Relaxed structures: Pb2SSe

The amount of P in Pb2SSe was varied, by putting it in place of one S atom in cells of 28 and 16 atoms. In each cell the atoms and the lattice relaxed.

Pb2SSe (R-3m), relaxed in PBEsol (CP2K):
{"group": "R-3m", "cell": {"a": 4.301, "c": 21.061}, "sites": [["Pb", "6c", 0, 0, 0.2532], ["S", "3a", 0, 0, 0], ["Se", "3b", 0, 0, 0.5]]}

P substituting for S in Pb2SSe (R-3m), 14.3% P, relaxed in r2SCAN (VASP):
{"group": "R-3", "cell": {"a": 11.355, "c": 20.942}, "sites": [["P", "3a", 0, 0, 0], ["Pb", "6c", 0, 0, 0.2532], ["Pb", "18f", 0.0443, 0.814, 0.9206], ["Pb", "18f", 0.0483, 0.8096, 0.4133], ["S", "18f", 0.047, 0.8092, 0.6661], ["Se", "3b", 0, 0, 0.5], ["Se", "18f", 0.0488, 0.8116, 0.1664]]}

P substituting for S in Pb2SSe (R-3m), 14.3% P, relaxed in PBE (VASP):
{"group": "R-3", "cell": {"a": 11.423, "c": 21.077}, "sites": [["P", "3a", 0, 0, 0], ["Pb", "6c", 0, 0, 0.2533], ["Pb", "18f", 0.0442, 0.8138, 0.9207], ["Pb", "18f", 0.048, 0.8094, 0.4132], ["S", "18f", 0.0471, 0.8094, 0.6661], ["Se", "3b", 0, 0, 0.5], ["Se", "18f", 0.0484, 0.811, 0.1665]]}

P substituting for S in Pb2SSe (R-3m), 14.3% P, relaxed in PBEsol (CP2K):
{"group": "R-3", "cell": {"a": 11.37, "c": 20.954}, "sites": [["P", "3a", 0, 0, 0], ["Pb", "6c", 0, 0, 0.253], ["Pb", "18f", 0.045, 0.8132, 0.9207], ["Pb", "18f", 0.0479, 0.8092, 0.4133], ["S", "18f", 0.0474, 0.8095, 0.6662], ["Se", "3b", 0, 0, 0.5], ["Se", "18f", 0.0482, 0.8105, 0.1667]]}

P substituting for S in Pb2SSe (R-3m), 25% P, spin-polarized, relaxed in r2SCAN (VASP):
{"group": "R-3m", "cell": {"a": 8.542, "c": 20.981}, "sites": [["P", "3a", 0, 0, 0], ["Pb", "6c", 0, 0, 0.2532], ["Pb", "18h", 0.005, 0.5025, 0.7458], ["S", "9e", 0, 0.5, 0], ["Se", "3b", 0, 0, 0.5], ["Se", "9d", 0, 0.5, 0.5]]}

P substituting for S in Pb2SSe (R-3m), 25% P, spin-polarized, relaxed in PBE (VASP):
{"group": "R-3m", "cell": {"a": 8.596, "c": 21.115}, "sites": [["P", "3a", 0, 0, 0], ["Pb", "6c", 0, 0, 0.2533], ["Pb", "18h", 0.0049, 0.5025, 0.7457], ["S", "9e", 0, 0.5, 0], ["Se", "3b", 0, 0, 0.5], ["Se", "9d", 0, 0.5, 0.5]]}

P substituting for S in Pb2SSe (R-3m), 25% P, spin-polarized, relaxed in PBEsol (CP2K):
{"group": "R-3m", "cell": {"a": 8.552, "c": 21.013}, "sites": [["P", "3a", 0, 0, 0], ["Pb", "6c", 0, 0, 0.2533], ["Pb", "18h", 0.0041, 0.5021, 0.7459], ["S", "9e", 0, 0.5, 0], ["Se", "3b", 0, 0, 0.5], ["Se", "9d", 0, 0.5, 0.5]]}
